Relaxed structures: In4AlAs5

In In4AlAs5, every As atom was replaced by N or Sb. Each began in the structure of In4AlAs5, and the atoms and the lattice relaxed within its symmetry.

In4AlAs5 (R3m), relaxed in AM05 (VASP):
{"group": "R3m", "cell": {"a": 4.256, "c": 52.14}, "sites": [["Al", "3a", 0, 0, 0.05], ["As", "3a", 0, 0, 0.0029], ["As", "3a", 0, 0, 0.2001], ["As", "3a", 0, 0, 0.3969], ["As", "3a", 0, 0, 0.6015], ["As", "3a", 0, 0, 0.7987], ["In", "3a", 0, 0, 0.2507], ["In", "3a", 0, 0, 0.4478], ["In", "3a", 0, 0, 0.652], ["In", "3a", 0, 0, 0.8493]]}

In4AlAs5 (R3m), relaxed in OFR2 (VASP):
{"group": "R3m", "cell": {"a": 4.24, "c": 51.971}, "sites": [["Al", "3a", 0, 0, 0.05], ["As", "3a", 0, 0, 0.0029], ["As", "3a", 0, 0, 0.2001], ["As", "3a", 0, 0, 0.3969], ["As", "3a", 0, 0, 0.6016], ["As", "3a", 0, 0, 0.7987], ["In", "3a", 0, 0, 0.2507], ["In", "3a", 0, 0, 0.4478], ["In", "3a", 0, 0, 0.652], ["In", "3a", 0, 0, 0.8493]]}

In4AlAs5 (R3m), relaxed in r2SCAN+rVV10+SOC (our DFT code):
{"group": "R3m", "cell": {"a": 4.239, "c": 51.983}, "sites": [["Al", "3a", 0, 0, 0.05], ["As", "3a", 0, 0, 0.003], ["As", "3a", 0, 0, 0.2002], ["As", "3a", 0, 0, 0.3969], ["As", "3a", 0, 0, 0.6016], ["As", "3a", 0, 0, 0.7987], ["In", "3a", 0, 0, 0.2507], ["In", "3a", 0, 0, 0.4477], ["In", "3a", 0, 0, 0.652], ["In", "3a", 0, 0, 0.8492]]}

In4AlAs5 (R3m), relaxed in r2SCANh (our DFT code):
{"group": "R3m", "cell": {"a": 4.245, "c": 52.075}, "sites": [["Al", "3a", 0, 0, 0.95], ["As", "3a", 0, 0, 0.2013], ["As", "3a", 0, 0, 0.3984], ["As", "3a", 0, 0, 0.6031], ["As", "3a", 0, 0, 0.7998], ["As", "3a", 0, 0, 0.997], ["In", "3a", 0, 0, 0.1507], ["In", "3a", 0, 0, 0.348], ["In", "3a", 0, 0, 0.5522], ["In", "3a", 0, 0, 0.7493]]}

In4AlAs5 (R3m), relaxed in BLYP+D3 (SIESTA):
{"group": "R3m", "cell": {"a": 4.328, "c": 53.096}, "sites": [["Al", "3a", 0, 0, 0.9501], ["As", "3a", 0, 0, 0.2013], ["As", "3a", 0, 0, 0.3984], ["As", "3a", 0, 0, 0.6032], ["As", "3a", 0, 0, 0.7998], ["As", "3a", 0, 0, 0.9971], ["In", "3a", 0, 0, 0.1507], ["In", "3a", 0, 0, 0.3479], ["In", "3a", 0, 0, 0.5523], ["In", "3a", 0, 0, 0.7493]]}

In4AlN5 (R3m), relaxed in AM05 (VASP):
{"group": "R3m", "cell": {"a": 3.44, "c": 42.425}, "sites": [["Al", "3a", 0, 0, 0.9509], ["In", "3a", 0, 0, 0.1512], ["In", "3a", 0, 0, 0.3465], ["In", "3a", 0, 0, 0.5538], ["In", "3a", 0, 0, 0.7489], ["N", "3a", 0, 0, 0.2019], ["N", "3a", 0, 0, 0.3971], ["N", "3a", 0, 0, 0.6053], ["N", "3a", 0, 0, 0.7995], ["N", "3a", 0, 0, 0.9949]]}

In4AlN5 (R3m), relaxed in r2SCAN+rVV10+SOC (our DFT code):
{"group": "R3m", "cell": {"a": 3.432, "c": 42.421}, "sites": [["Al", "3a", 0, 0, 0.0491], ["In", "3a", 0, 0, 0.2511], ["In", "3a", 0, 0, 0.4462], ["In", "3a", 0, 0, 0.6534], ["In", "3a", 0, 0, 0.8487], ["N", "3a", 0, 0, 0.0052], ["N", "3a", 0, 0, 0.2005], ["N", "3a", 0, 0, 0.3947], ["N", "3a", 0, 0, 0.6029], ["N", "3a", 0, 0, 0.7982]]}

In4AlN5 (R3m), relaxed in r2SCANh (our DFT code):
{"group": "R3m", "cell": {"a": 3.432, "c": 42.378}, "sites": [["Al", "3a", 0, 0, 0.951], ["In", "3a", 0, 0, 0.1513], ["In", "3a", 0, 0, 0.3465], ["In", "3a", 0, 0, 0.5538], ["In", "3a", 0, 0, 0.7489], ["N", "3a", 0, 0, 0.2019], ["N", "3a", 0, 0, 0.3971], ["N", "3a", 0, 0, 0.6053], ["N", "3a", 0, 0, 0.7995], ["N", "3a", 0, 0, 0.9948]]}

In4AlN5 (R3m), relaxed in BLYP+D3 (SIESTA):
{"group": "R3m", "cell": {"a": 3.491, "c": 43.16}, "sites": [["Al", "3a", 0, 0, 0.9509], ["In", "3a", 0, 0, 0.1513], ["In", "3a", 0, 0, 0.3464], ["In", "3a", 0, 0, 0.554], ["In", "3a", 0, 0, 0.7488], ["N", "3a", 0, 0, 0.2019], ["N", "3a", 0, 0, 0.397], ["N", "3a", 0, 0, 0.6055], ["N", "3a", 0, 0, 0.7995], ["N", "3a", 0, 0, 0.9946]]}

In4AlSb5 (R3m), relaxed in AM05 (VASP):
{"group": "R3m", "cell": {"a": 4.574, "c": 55.993}, "sites": [["Al", "3a", 0, 0, 0.0501], ["In", "3a", 0, 0, 0.2506], ["In", "3a", 0, 0, 0.4482], ["In", "3a", 0, 0, 0.6516], ["In", "3a", 0, 0, 0.8494], ["Sb", "3a", 0, 0, 0.0023], ["Sb", "3a", 0, 0, 0.2001], ["Sb", "3a", 0, 0, 0.3975], ["Sb", "3a", 0, 0, 0.6012], ["Sb", "3a", 0, 0, 0.7989]]}

In4AlSb5 (R3m), relaxed in OFR2 (VASP):
{"group": "R3m", "cell": {"a": 4.547, "c": 55.683}, "sites": [["Al", "3a", 0, 0, 0.9499], ["In", "3a", 0, 0, 0.1506], ["In", "3a", 0, 0, 0.3484], ["In", "3a", 0, 0, 0.5518], ["In", "3a", 0, 0, 0.7495], ["Sb", "3a", 0, 0, 0.201], ["Sb", "3a", 0, 0, 0.3988], ["Sb", "3a", 0, 0, 0.6025], ["Sb", "3a", 0, 0, 0.7999], ["Sb", "3a", 0, 0, 0.9977]]}

In4AlSb5 (R3m), relaxed in r2SCAN+rVV10+SOC (our DFT code):
{"group": "R3m", "cell": {"a": 4.558, "c": 55.846}, "sites": [["Al", "3a", 0, 0, 0.9499], ["In", "3a", 0, 0, 0.1506], ["In", "3a", 0, 0, 0.3484], ["In", "3a", 0, 0, 0.5518], ["In", "3a", 0, 0, 0.7495], ["Sb", "3a", 0, 0, 0.2011], ["Sb", "3a", 0, 0, 0.3988], ["Sb", "3a", 0, 0, 0.6026], ["Sb", "3a", 0, 0, 0.7999], ["Sb", "3a", 0, 0, 0.9976]]}

In4AlSb5 (R3m), relaxed in r2SCANh (our DFT code):
{"group": "R3m", "cell": {"a": 4.565, "c": 55.974}, "sites": [["Al", "3a", 0, 0, 0.0501], ["In", "3a", 0, 0, 0.2505], ["In", "3a", 0, 0, 0.4482], ["In", "3a", 0, 0, 0.6516], ["In", "3a", 0, 0, 0.8494], ["Sb", "3a", 0, 0, 0.0024], ["Sb", "3a", 0, 0, 0.2001], ["Sb", "3a", 0, 0, 0.3975], ["Sb", "3a", 0, 0, 0.6012], ["Sb", "3a", 0, 0, 0.7989]]}

In4AlSb5 (R3m), relaxed in BLYP+D3 (SIESTA):
{"group": "R3m", "cell": {"a": 4.66, "c": 57.084}, "sites": [["Al", "3a", 0, 0, 0.95], ["In", "3a", 0, 0, 0.1506], ["In", "3a", 0, 0, 0.3483], ["In", "3a", 0, 0, 0.5518], ["In", "3a", 0, 0, 0.7494], ["Sb", "3a", 0, 0, 0.201], ["Sb", "3a", 0, 0, 0.3987], ["Sb", "3a", 0, 0, 0.6025], ["Sb", "3a", 0, 0, 0.7999], ["Sb", "3a", 0, 0, 0.9977]]}
